MgMn2Au3 (P4/mmm)

This crystal was built from MgTi2Pd3 (P4/mmm) by replacing Pd by Au, then replacing Ti by Mn.

Our DFT code relaxed the cell in r2SCAN, with our DFT code's soft PAW datasets, plane waves to 500 eV, Gaussian smearing of 0.1 eV. A copy was also relaxed with the hybrid HSE06 (our DFT code) and PBEsol (our DFT code).

Computing times, on virtual CPUs of a shared Intel Xeon server
Method | k-points | One run
r2SCAN (our DFT code) | 13×13×4 | 3.5 min on 1 CPU
PBEsol (our DFT code) | 13×13×4 | 1.8 min on 1 CPU
r2SCAN+rVV10 (our DFT code) | 13×13×4 | 1.7 min on 1 CPU
HSE06 (our DFT code) | 11×11×3 | 78 s on 8 CPUs
HISS (our DFT code) | 11×11×3 | 92 s on 8 CPUs
PBEsol+DMFT (w2dynamics) | 12×12×4 | not given
One run is the wall time to compute the 6-atom cell from scratch, at fixed geometry with those k-points, plus any analysis of its bands, orbitals and charges, which differs between methods. DMFT's k-points and times are for primitive cells, which can have fewer atoms, and one run covers its bands and all the iterations of its loop.

The cell's proportions changed by 22% as it relaxed. The formation energy's elemental references include antiferromagnetic fcc Mn. HSE06 tends to make a metal's bands too wide and its moments too large, so a GGA is often nearer to measurement. The density of states is a broadened average over interpolated bands, and can be 20% or more from the value at the Fermi level itself. Bulk MgMn2Au3 was computed with parallel spins. At its relaxed geometry under PBEsol, the lower of two antiparallel starts ends about 45 meV per magnetic atom lower, so the moment, gap and stability given are not the ground state's.

The crystal is tetragonal (P4/mmm). Its primitive cell in fractional coordinates:
a, b, c = 3.209, 3.209, 9.829 Å; α, β, γ = 90°, 90°, 90°
Mg 0 0 0
Mn 0 0 0.336
Mn 0 0 0.664
Au 0.5 0.5 0.5
Au 0.5 0.5 0.1728
Au 0.5 0.5 0.8272

At 0 K, r2SCAN finds no imaginary vibration at the zone centre, though the machine-learned potential SevenNet-l3i5 finds a vibration that is very soft or unstable.

Property | r2SCAN | HSE06 | PBEsol
Formation energy (eV/atom) | −0.409 | −0.445 | −0.143
Spin moment per atom (μB) | 1.45 | 1.52 | 1.35
Volume per atom (Å³) | 16.87 | 17.37 | 16.24
Bulk modulus (GPa) | n/a | n/a | 119
Density of states at E_F (states/eV per atom) | 0.39 | 0.30 | 0.51
Shear modulus (GPa) | n/a | n/a | 36

It has no band gap in r2SCAN. It has none in HSE06 or HISS either. The machine-learned potential SevenNet-l3i5 disagrees on the shear modulus, giving 11 GPa. mBEEF in the program VASP has no result, as its relaxation didn't settle in 14 steps. Dynamical mean-field theory (PBEsol+DMFT in w2dynamics; U = 6 eV and J = 0.76 eV on Mn d) describes the paramagnet at 600 K. Such results depend on U and J. The paramagnet is a metal whose carriers scatter strongly off the large moments of Mn, so no mass enhancement is given. It has unscreened d moments of up to 3.9 μB.